Relaxed structures: Ga5AsSb4

In Ga5AsSb4, every Ga atom was replaced by Al or In. Each began in the structure of Ga5AsSb4, and the atoms and the lattice relaxed within its symmetry.

In5AsSb4 (Imm2), held on the lattice of Ga5AsSb4, relaxed in PBE (VASP):
{"group": "Imm2", "cell": {"a": 4.346, "b": 21.655, "c": 6.1}, "sites": [["As", "2a", 0, 0, 0.7427], ["In", "2b", 0, 0.5, 0.0241], ["In", "4d", 0, 0.0912, 0.9996], ["In", "4d", 0, 0.2954, 0.9904], ["Sb", "4d", 0, 0.193, 0.746], ["Sb", "4d", 0, 0.4011, 0.7555]]}
